Relaxed structures: Sn2HgBi2

Films of Sn2HgBi2 with (100) faces were cut to different thicknesses. Each has the bulk's composition, and bare surfaces. Indices refer to the conventional cell of the ordered crystal (P4/mbm). The in-plane lattice was held at the bulk's, and all atoms relaxed.

Sn2HgBi2 (P4/mbm), relaxed in PBEsol:
{"group": "P4/mbm", "cell": {"a": 8.6, "c": 3.953}, "sites": [["Bi", "4h", 0.1478, 0.3522, 0.5], ["Hg", "2a", 0, 0, 0], ["Sn", "4g", 0.1449, 0.6449, 0]]}

The (100) surface of Sn2HgBi2 (P4/mbm), 4.3 Å film, relaxed in PBEsol:
5
Lattice="8.5998 0 0 0 3.9533 0 0 0 15.542" pbc="T T F"
Sn 5.528 0 6.448
Bi 3.019 1.977 6.749
Hg 0 0 7.771
Bi 5.581 1.977 8.793
Sn 3.071 0 9.094

The (100) surface of Sn2HgBi2 (P4/mbm), 8.6 Å film, relaxed in PBEsol:
10
Lattice="8.5998 0 0 0 3.9533 0 0 0 19.8418" pbc="T T F"
Sn 4.833 0 6.147
Bi 2.511 1.977 7.232
Hg 0.021 0 7.505
Bi 6.075 1.977 8.226
Sn 3.759 0 9.257
Sn 8.059 0 10.585
Bi 1.775 1.977 11.616
Hg 4.321 0 12.336
Bi 6.811 1.977 12.61
Sn 0.533 0 13.695

The (100) surface of Sn2HgBi2 (P4/mbm), 8.6 Å film, relaxed in r2SCAN:
10
Lattice="8.7737 0 0 0 3.9856 0 0 0 19.8418" pbc="T T F"
Sn 4.799 0 5.965
Bi 2.588 1.993 7.198
Hg 0.019 0 7.474
Bi 6.169 1.993 7.969
Sn 3.972 0 9.14
Sn 8.359 0 10.702
Bi 1.782 1.993 11.873
Hg 4.406 0 12.367
Bi 6.975 1.993 12.644
Sn 0.412 0 13.877

The (100) surface of Sn2HgBi2 (P4/mbm), 12.9 Å film, relaxed in PBEsol:
15
Lattice="8.5998 0 0 0 3.9533 0 0 0 24.1416" pbc="T T F"
Sn 5.769 0 6.683
Bi 3.241 1.977 6.812
Hg 0.237 0 7.254
Bi 5.721 1.977 9.06
Sn 3.056 0 9.173
Sn 8.315 0 10.38
Bi 1.839 1.977 11.767
Hg 4.3 0 12.071
Bi 6.76 1.977 12.375
Sn 0.285 0 13.762
Sn 5.544 0 14.969
Bi 2.879 1.977 15.081
Hg 8.363 0 16.887
Bi 5.358 1.977 17.33
Sn 2.831 0 17.459

The (100) surface of Sn2HgBi2 (P4/mbm), 12.9 Å film, relaxed in r2SCAN:
15
Lattice="8.7737 0 0 0 3.9856 0 0 0 24.1416" pbc="T T F"
Sn 5.766 0 6.398
Bi 3.284 1.993 6.7
Hg 0.183 0 7.056
Bi 5.866 1.993 8.794
Sn 3.32 0 9.065
Sn 8.53 0 10.452
Bi 1.875 1.993 11.779
Hg 4.387 0 12.071
Bi 6.899 1.993 12.362
Sn 0.244 0 13.69
Sn 5.453 0 15.077
Bi 2.908 1.993 15.348
Hg 8.59 0 17.085
Bi 5.49 1.993 17.442
Sn 3.008 0 17.743
